Relaxed structures: SrCaCd2O4

In SrCaCd2O4, every Sr atom was replaced by Ba or Pb. Each began in the structure of SrCaCd2O4, and the atoms and the lattice relaxed within its symmetry.

BaCaCd2O4 (P4/mmm), held on the lattice of SrCaCd2O4, relaxed in PBEsol (VASP):
{"group": "P4/mmm", "cell": {"a": 4.291, "c": 6.489}, "sites": [["Ba", "1d", 0.5, 0.5, 0.5], ["Ca", "1c", 0.5, 0.5, 0], ["Cd", "2g", 0, 0, 0.2295], ["O", "4i", 0, 0.5, 0.2283]]}
